Relaxed structures: ZnGeO3

In ZnGeO3, one Ge atom in 8 was replaced by Na, Rh or Ta. All runs used one cell of 40 atoms, in which the atoms and the lattice relaxed.

ZnGeO3 (R-3), relaxed in PBE0:
{"group": "R-3", "cell": {"a": 4.962, "c": 13.894}, "sites": [["Ge", "6c", 0, 0, 0.3434], ["O", "18f", 0.0147, 0.6378, 0.9243], ["Zn", "6c", 0, 0, 0.1322]]}

Na substituting for Ge in ZnGeO3 (R-3), 1 in 8, spin-polarized, relaxed in r2SCAN:
{"group": "R3", "cell": {"a": 10.033, "c": 13.92}, "sites": [["Ge", "3a", 0, 0, 0.6524], ["Ge", "9b", 0.0009, 0.4969, 0.3398], ["Ge", "9b", 0.1589, 0.8254, 0.9846], ["Na", "3a", 0, 0, 0.3727], ["O", "9b", 0.0055, 0.1774, 0.075], ["O", "9b", 0.0141, 0.1577, 0.7387], ["O", "9b", 0.0148, 0.6672, 0.7355], ["O", "9b", 0.0224, 0.3535, 0.5917], ["O", "9b", 0.0282, 0.854, 0.5845], ["O", "9b", 0.1464, 0.4398, 0.0884], ["O", "9b", 0.1584, 0.6792, 0.5878], ["O", "9b", 0.1693, 0.1566, 0.2539], ["Zn", "3a", 0, 0, 0.1638], ["Zn", "3a", 0, 0, 0.8652], ["Zn", "9b", 0.1667, 0.3345, 0.2059], ["Zn", "9b", 0.1671, 0.8271, 0.4629]]}

Na substituting for Ge in ZnGeO3 (R-3), 1 in 8, spin-polarized, relaxed in PBEsol:
{"group": "R3", "cell": {"a": 10.051, "c": 13.804}, "sites": [["Ge", "3a", 0, 0, 0.6534], ["Ge", "9b", 0.1623, 0.8273, 0.9859], ["Ge", "9b", 0.1645, 0.334, 0.6751], ["Na", "3a", 0, 0, 0.3703], ["O", "9b", 0.003, 0.6821, 0.0715], ["O", "9b", 0.0053, 0.1747, 0.0755], ["O", "9b", 0.0155, 0.1583, 0.7414], ["O", "9b", 0.0213, 0.3509, 0.5913], ["O", "9b", 0.0258, 0.8509, 0.586], ["O", "9b", 0.1523, 0.4485, 0.0884], ["O", "9b", 0.1566, 0.6782, 0.5875], ["O", "9b", 0.1681, 0.1576, 0.2519], ["Zn", "3a", 0, 0, 0.1574], ["Zn", "3a", 0, 0, 0.8678], ["Zn", "9b", 0.1671, 0.8327, 0.2005], ["Zn", "9b", 0.1683, 0.8301, 0.4622]]}

Na substituting for Ge in ZnGeO3 (R-3), 1 in 8, spin-polarized, relaxed in r2SCAN+D3(BJ):
{"group": "R3", "cell": {"a": 10.006, "c": 13.84}, "sites": [["Ge", "3a", 0, 0, 0.6523], ["Ge", "9b", 0.0007, 0.4969, 0.3403], ["Ge", "9b", 0.1593, 0.8256, 0.9845], ["Na", "3a", 0, 0, 0.3725], ["O", "9b", 0, 0.6815, 0.0696], ["O", "9b", 0.0057, 0.1775, 0.0756], ["O", "9b", 0.0142, 0.1577, 0.7392], ["O", "9b", 0.0226, 0.3533, 0.5914], ["O", "9b", 0.0276, 0.8534, 0.5845], ["O", "9b", 0.1473, 0.4417, 0.088], ["O", "9b", 0.1583, 0.679, 0.5878], ["O", "9b", 0.1689, 0.1566, 0.2537], ["Zn", "3a", 0, 0, 0.1628], ["Zn", "3a", 0, 0, 0.8649], ["Zn", "9b", 0.1663, 0.3341, 0.2048], ["Zn", "9b", 0.1668, 0.8272, 0.4631]]}

Na substituting for Ge in ZnGeO3 (R-3), 1 in 8, spin-polarized, relaxed in PBE0:
{"group": "R3", "cell": {"a": 10.034, "c": 14.05}, "sites": [["Ge", "3a", 0, 0, 0.6525], ["Ge", "9b", 0.0011, 0.5097, 0.651], ["Ge", "9b", 0.0018, 0.4963, 0.3385], ["Na", "3a", 0, 0, 0.3741], ["O", "9b", 0.0058, 0.1795, 0.0731], ["O", "9b", 0.0137, 0.1572, 0.7368], ["O", "9b", 0.0158, 0.6692, 0.7333], ["O", "9b", 0.0223, 0.3546, 0.5922], ["O", "9b", 0.0303, 0.8565, 0.5841], ["O", "9b", 0.1425, 0.4326, 0.0891], ["O", "9b", 0.1588, 0.68, 0.5876], ["O", "9b", 0.1704, 0.1569, 0.255], ["Zn", "3a", 0, 0, 0.1685], ["Zn", "3a", 0, 0, 0.8661], ["Zn", "9b", 0.1676, 0.8255, 0.4629], ["Zn", "9b", 0.1677, 0.3362, 0.2095]]}

Na substituting for Ge in ZnGeO3 (R-3), 1 in 8, spin-polarized, relaxed in HSE06:
{"group": "R3", "cell": {"a": 10.036, "c": 14.059}, "sites": [["Ge", "3a", 0, 0, 0.6526], ["Ge", "9b", 0.0011, 0.5097, 0.6511], ["Ge", "9b", 0.0018, 0.4963, 0.3384], ["Na", "3a", 0, 0, 0.3739], ["O", "9b", 0.0057, 0.1795, 0.073], ["O", "9b", 0.0137, 0.1573, 0.7368], ["O", "9b", 0.0158, 0.6693, 0.7332], ["O", "9b", 0.0223, 0.3546, 0.5923], ["O", "9b", 0.0303, 0.8565, 0.5841], ["O", "9b", 0.1427, 0.4327, 0.0891], ["O", "9b", 0.1588, 0.6801, 0.5876], ["O", "9b", 0.1705, 0.1569, 0.255], ["Zn", "3a", 0, 0, 0.1685], ["Zn", "3a", 0, 0, 0.866], ["Zn", "9b", 0.1676, 0.8256, 0.4629], ["Zn", "9b", 0.1677, 0.3362, 0.2094]]}

Rh substituting for Ge in ZnGeO3 (R-3), 1 in 8, spin-polarized, relaxed in r2SCAN:
{"group": "R3", "cell": {"a": 9.981, "c": 13.836}, "sites": [["Ge", "3a", 0, 0, 0.6561], ["Ge", "9b", 0.0001, 0.4995, 0.3437], ["Ge", "9b", 0.0036, 0.5023, 0.6568], ["O", "9b", 0.006, 0.185, 0.076], ["O", "9b", 0.0061, 0.6877, 0.0759], ["O", "9b", 0.0143, 0.1589, 0.7428], ["O", "9b", 0.0218, 0.3483, 0.5908], ["O", "9b", 0.0232, 0.8489, 0.5901], ["O", "9b", 0.1539, 0.6756, 0.5899], ["O", "9b", 0.166, 0.1523, 0.2558], ["O", "9b", 0.1735, 0.4821, 0.0794], ["Rh", "3a", 0, 0, 0.3421], ["Zn", "3a", 0, 0, 0.134], ["Zn", "3a", 0, 0, 0.8678], ["Zn", "9b", 0.1665, 0.8309, 0.4655], ["Zn", "9b", 0.1674, 0.3378, 0.2002]]}

Rh substituting for Ge in ZnGeO3 (R-3), 1 in 8, spin-polarized, relaxed in PBEsol:
{"group": "R3", "cell": {"a": 10.007, "c": 13.805}, "sites": [["Ge", "3a", 0, 0, 0.6559], ["Ge", "9b", 0.0001, 0.4995, 0.3439], ["Ge", "9b", 0.003, 0.502, 0.6565], ["O", "9b", 0.0066, 0.6879, 0.0769], ["O", "9b", 0.0067, 0.1857, 0.0768], ["O", "9b", 0.0141, 0.1584, 0.7435], ["O", "9b", 0.022, 0.3479, 0.59], ["O", "9b", 0.0233, 0.8485, 0.5894], ["O", "9b", 0.154, 0.6758, 0.5894], ["O", "9b", 0.1644, 0.1519, 0.2555], ["O", "9b", 0.1742, 0.4834, 0.0794], ["Rh", "3a", 0, 0, 0.342], ["Zn", "3a", 0, 0, 0.1335], ["Zn", "3a", 0, 0, 0.8684], ["Zn", "9b", 0.1666, 0.8313, 0.4648], ["Zn", "9b", 0.1676, 0.3378, 0.2005]]}

Rh substituting for Ge in ZnGeO3 (R-3), 1 in 8, spin-polarized, relaxed in r2SCAN+D3(BJ):
{"group": "R3", "cell": {"a": 9.958, "c": 13.774}, "sites": [["Ge", "3a", 0, 0, 0.6559], ["Ge", "9b", 0.0002, 0.4995, 0.3439], ["Ge", "9b", 0.0036, 0.5023, 0.6566], ["O", "9b", 0.0061, 0.185, 0.0763], ["O", "9b", 0.0061, 0.6877, 0.0762], ["O", "9b", 0.0143, 0.1588, 0.743], ["O", "9b", 0.0219, 0.3483, 0.5905], ["O", "9b", 0.0232, 0.8489, 0.5898], ["O", "9b", 0.154, 0.6756, 0.5898], ["O", "9b", 0.1661, 0.1524, 0.2555], ["O", "9b", 0.1734, 0.4821, 0.0795], ["Rh", "3a", 0, 0, 0.3422], ["Zn", "3a", 0, 0, 0.1343], ["Zn", "3a", 0, 0, 0.8675], ["Zn", "9b", 0.1665, 0.8309, 0.4658], ["Zn", "9b", 0.1673, 0.3376, 0.2]]}

Rh substituting for Ge in ZnGeO3 (R-3), 1 in 8, spin-polarized, relaxed in PBE0:
{"group": "R3", "cell": {"a": 9.968, "c": 13.886}, "sites": [["Ge", "3a", 0, 0, 0.6565], ["Ge", "9b", 0.0002, 0.4996, 0.3434], ["Ge", "9b", 0.0033, 0.502, 0.6571], ["O", "9b", 0.006, 0.1856, 0.0754], ["O", "9b", 0.0061, 0.688, 0.0754], ["O", "9b", 0.0147, 0.159, 0.7422], ["O", "9b", 0.0221, 0.3486, 0.5913], ["O", "9b", 0.0232, 0.8491, 0.5908], ["O", "9b", 0.1534, 0.6752, 0.5906], ["O", "9b", 0.1654, 0.1513, 0.2567], ["O", "9b", 0.1748, 0.4835, 0.0784], ["Rh", "3a", 0, 0, 0.3415], ["Zn", "3a", 0, 0, 0.1327], ["Zn", "3a", 0, 0, 0.8682], ["Zn", "9b", 0.1666, 0.8311, 0.4652], ["Zn", "9b", 0.1674, 0.3377, 0.2005]]}

Ta substituting for Ge in ZnGeO3 (R-3), 1 in 8, relaxed in r2SCAN:
{"group": "R3", "cell": {"a": 10.061, "c": 13.92}, "sites": [["Ge", "3a", 0, 0, 0.655], ["Ge", "9b", 0.002, 0.5002, 0.3438], ["Ge", "9b", 0.0099, 0.5058, 0.6547], ["O", "9b", 0.0057, 0.185, 0.0752], ["O", "9b", 0.007, 0.6889, 0.0748], ["O", "9b", 0.0141, 0.1585, 0.7423], ["O", "9b", 0.0208, 0.3469, 0.5912], ["O", "9b", 0.0215, 0.8472, 0.5901], ["O", "9b", 0.1569, 0.6784, 0.589], ["O", "9b", 0.1674, 0.1477, 0.2566], ["O", "9b", 0.1746, 0.4843, 0.0804], ["Ta", "3a", 0, 0, 0.3495], ["Zn", "3a", 0, 0, 0.1286], ["Zn", "3a", 0, 0, 0.8654], ["Zn", "9b", 0.0005, 0.5001, 0.8682], ["Zn", "9b", 0.1674, 0.8275, 0.4676]]}

Ta substituting for Ge in ZnGeO3 (R-3), 1 in 8, relaxed in PBEsol:
{"group": "R3", "cell": {"a": 10.087, "c": 13.905}, "sites": [["Ge", "3a", 0, 0, 0.6548], ["Ge", "9b", 0.002, 0.5002, 0.344], ["Ge", "9b", 0.0094, 0.5057, 0.6544], ["O", "9b", 0.0065, 0.1857, 0.0761], ["O", "9b", 0.008, 0.6892, 0.0755], ["O", "9b", 0.0137, 0.158, 0.743], ["O", "9b", 0.0203, 0.3462, 0.5907], ["O", "9b", 0.0213, 0.8464, 0.5894], ["O", "9b", 0.1571, 0.6788, 0.5884], ["O", "9b", 0.1657, 0.1466, 0.2561], ["O", "9b", 0.1753, 0.4857, 0.0808], ["Ta", "3a", 0, 0, 0.3497], ["Zn", "3a", 0, 0, 0.1274], ["Zn", "3a", 0, 0, 0.8657], ["Zn", "9b", 0.0011, 0.5007, 0.8685], ["Zn", "9b", 0.1671, 0.8276, 0.4673]]}

Ta substituting for Ge in ZnGeO3 (R-3), 1 in 8, relaxed in r2SCAN+D3(BJ):
{"group": "R3", "cell": {"a": 10.037, "c": 13.848}, "sites": [["Ge", "3a", 0, 0, 0.6548], ["Ge", "9b", 0.0019, 0.5003, 0.344], ["Ge", "9b", 0.01, 0.5057, 0.6546], ["O", "9b", 0.0056, 0.1848, 0.0755], ["O", "9b", 0.0071, 0.6888, 0.0752], ["O", "9b", 0.0141, 0.1584, 0.7425], ["O", "9b", 0.021, 0.3468, 0.5909], ["O", "9b", 0.0215, 0.8471, 0.5898], ["O", "9b", 0.157, 0.6784, 0.5889], ["O", "9b", 0.1677, 0.1479, 0.2562], ["O", "9b", 0.1742, 0.4836, 0.0804], ["Ta", "3a", 0, 0, 0.3496], ["Zn", "3a", 0, 0, 0.1296], ["Zn", "3a", 0, 0, 0.8652], ["Zn", "9b", 0.0006, 0.5002, 0.8679], ["Zn", "9b", 0.1674, 0.8278, 0.4677]]}
